Relaxed structures: Sc3In2N5

In Sc3In2N5, every In atom was replaced by Al or Ga. Each began in the structure of Sc3In2N5, and the atoms and the lattice relaxed within its symmetry.

Sc3In2N5 (C2/m), relaxed in PBEsol (our DFT code):
{"group": "C2/m", "cell": {"a": 10.57, "b": 3.229, "c": 7.876, "beta": 119.36}, "sites": [["In", "4i", 0.2013, 0, 0.2976], ["N", "2a", 0, 0, 0], ["N", "4i", 0.0938, 0.5, 0.3997], ["N", "4i", 0.194, 0, 0.8062], ["Sc", "2c", 0, 0, 0.5], ["Sc", "4i", 0.0997, 0.5, 0.8999]]}

Sc3In2N5 (C2/m), relaxed in r2SCAN (our DFT code):
{"group": "C2/m", "cell": {"a": 10.632, "b": 3.241, "c": 7.911, "beta": 119.36}, "sites": [["In", "4i", 0.201, 0, 0.2979], ["N", "2a", 0, 0, 0], ["N", "4i", 0.0947, 0.5, 0.3998], ["N", "4i", 0.1948, 0, 0.8054], ["Sc", "2c", 0, 0, 0.5], ["Sc", "4i", 0.0998, 0.5, 0.8998]]}

Sc3In2N5 (C2/m), relaxed in r2SCAN-L (VASP):
{"group": "C2/m", "cell": {"a": 10.653, "b": 3.247, "c": 7.925, "beta": 119.38}, "sites": [["In", "4i", 0.2011, 0, 0.2978], ["N", "2a", 0, 0, 0], ["N", "4i", 0.0941, 0.5, 0.3997], ["N", "4i", 0.1945, 0, 0.8058], ["Sc", "2c", 0, 0, 0.5], ["Sc", "4i", 0.0999, 0.5, 0.9001]]}

Sc3Al2N5 (C2/m), relaxed in PBEsol (our DFT code):
{"group": "C2/m", "cell": {"a": 10.073, "b": 3.046, "c": 7.486, "beta": 118.68}, "sites": [["Al", "4i", 0.203, 0, 0.3062], ["N", "2a", 0, 0, 0], ["N", "4i", 0.1107, 0.5, 0.4019], ["N", "4i", 0.2054, 0, 0.7931], ["Sc", "2c", 0, 0, 0.5], ["Sc", "4i", 0.0988, 0.5, 0.899]]}

Sc3Al2N5 (C2/m), relaxed in r2SCAN-L (VASP):
{"group": "C2/m", "cell": {"a": 10.116, "b": 3.052, "c": 7.513, "beta": 118.61}, "sites": [["Al", "4i", 0.2037, 0, 0.3079], ["N", "2a", 0, 0, 0], ["N", "4i", 0.112, 0.5, 0.4022], ["N", "4i", 0.2061, 0, 0.792], ["Sc", "2c", 0, 0, 0.5], ["Sc", "4i", 0.0988, 0.5, 0.8994]]}

Sc3Ga2N5 (C2/m), relaxed in PBEsol (our DFT code):
{"group": "C2/m", "cell": {"a": 10.142, "b": 3.106, "c": 7.589, "beta": 118.59}, "sites": [["Ga", "4i", 0.2031, 0, 0.3036], ["N", "2a", 0, 0, 0], ["N", "4i", 0.106, 0.5, 0.4009], ["N", "4i", 0.2013, 0, 0.7973], ["Sc", "2c", 0, 0, 0.5], ["Sc", "4i", 0.0985, 0.5, 0.8999]]}

Sc3Ga2N5 (C2/m), relaxed in r2SCAN (our DFT code):
{"group": "C2/m", "cell": {"a": 10.197, "b": 3.114, "c": 7.619, "beta": 118.57}, "sites": [["Ga", "4i", 0.2037, 0, 0.305], ["N", "2a", 0, 0, 0], ["N", "4i", 0.1068, 0.5, 0.4011], ["N", "4i", 0.2019, 0, 0.7964], ["Sc", "2c", 0, 0, 0.5], ["Sc", "4i", 0.0985, 0.5, 0.9005]]}

Sc3Ga2N5 (C2/m), relaxed in r2SCAN-L (VASP):
{"group": "C2/m", "cell": {"a": 10.214, "b": 3.123, "c": 7.634, "beta": 118.6}, "sites": [["Ga", "4i", 0.2032, 0, 0.3041], ["N", "2a", 0, 0, 0], ["N", "4i", 0.1064, 0.5, 0.401], ["N", "4i", 0.2016, 0, 0.7969], ["Sc", "2c", 0, 0, 0.5], ["Sc", "4i", 0.0986, 0.5, 0.9003]]}

Sc3Ga2N5 (C2/m), held on the lattice of Sc3In2N5, relaxed in PBEsol (our DFT code):
{"group": "C2/m", "cell": {"a": 10.57, "b": 3.229, "c": 7.876, "beta": 119.36}, "sites": [["Ga", "4i", 0.2066, 0, 0.3083], ["N", "2a", 0, 0, 0], ["N", "4i", 0.1068, 0.5, 0.4038], ["N", "4i", 0.1994, 0, 0.7982], ["Sc", "2c", 0, 0, 0.5], ["Sc", "4i", 0.0985, 0.5, 0.903]]}

Sc3Ga2N5 (C2/m), held on the lattice of Sc3In2N5, relaxed in r2SCAN (our DFT code):
{"group": "C2/m", "cell": {"a": 10.632, "b": 3.242, "c": 7.911, "beta": 119.36}, "sites": [["Ga", "4i", 0.2078, 0, 0.3104], ["N", "2a", 0, 0, 0], ["N", "4i", 0.1078, 0.5, 0.4044], ["N", "4i", 0.1999, 0, 0.7972], ["Sc", "2c", 0, 0, 0.5], ["Sc", "4i", 0.0985, 0.5, 0.9039]]}

Sc3Ga2N5 (C2/m), held on the lattice of Sc3In2N5, relaxed in r2SCAN-L (VASP):
{"group": "C2/m", "cell": {"a": 10.653, "b": 3.247, "c": 7.925, "beta": 119.38}, "sites": [["Ga", "4i", 0.2069, 0, 0.3101], ["N", "2a", 0, 0, 0], ["N", "4i", 0.1073, 0.5, 0.4042], ["N", "4i", 0.1995, 0, 0.7979], ["Sc", "2c", 0, 0, 0.5], ["Sc", "4i", 0.099, 0.5, 0.9044]]}
